Orthorhombic Ta2SiGe from first principles

Ta2SiGe was built from Ti2SiGe (Pmm2; itself made from TiSi by substitution) by replacing Ti by Ta.

Our DFT code relaxed the cell in PBEsol, with our DFT code's soft PAW datasets, plane waves to 420 eV, Gaussian smearing of 0.1 eV. A copy was also relaxed with the machine-learned potential PET-MAD-S 1.6, r2SCAN (our DFT code) and PBE (GPAW).

Computing times, on virtual CPUs of a shared Intel Xeon (Granite Rapids) server
Method | k-points | One run
PBEsol (our DFT code) | 10×10×9 | 44 s on 1 CPU
PBE (GPAW) | 10×10×9 | not given
r2SCAN (our DFT code) | 10×10×9 | 95 s on 1 CPU
PET-MAD-S 1.6 | n/a | under 1 s on 1 CPU
One run is the wall time to compute the 4-atom cell from scratch, at fixed geometry with those k-points, plus any analysis of its bands, orbitals and charges, which differs between methods.

A machine-learned potential finds that this structure, once disturbed, distorts and gains at least 86 meV per atom. The density of states is a broadened average over interpolated bands, and can be 20% or more from the value at the Fermi level itself.

The crystal is orthorhombic (Pmmm). Its primitive cell in POSCAR format:
Ta2SiGe
1.0
3.5259 0 0
0 3.8288 0
0 0 4.7169
Si Ta Ge
1 2 1
Direct
0 0.5 0.5508
0 0 0.0508
0.5 0 0.5508
0.5 0.5 0.0508

Formation energy (eV/atom): PBEsol gives −0.204, PET-MAD-S 1.6 gives −0.118, r2SCAN gives −0.125, PBE gives −0.136
Volume per atom (Å³): PBEsol gives 15.92, PET-MAD-S 1.6 gives 16.25, r2SCAN gives 16.14, PBE gives 16.47
Bulk modulus (GPa): PBEsol gives 184, PET-MAD-S 1.6 gives 175
Density of states at E_F (states/eV per atom): PBEsol gives 0.44, r2SCAN gives 0.42, PBE gives 0.44
Shear modulus (GPa): PBEsol gives 80, PET-MAD-S 1.6 gives 76
Debye temperature from elasticity (K): PBEsol gives 341, PET-MAD-S 1.6 gives 333

It has no band gap in PBEsol, and the states at the Fermi level are mainly Ta d.

At 0 K, PBEsol finds it unstable, with imaginary vibration at the zone centre (down to 89i cm⁻¹).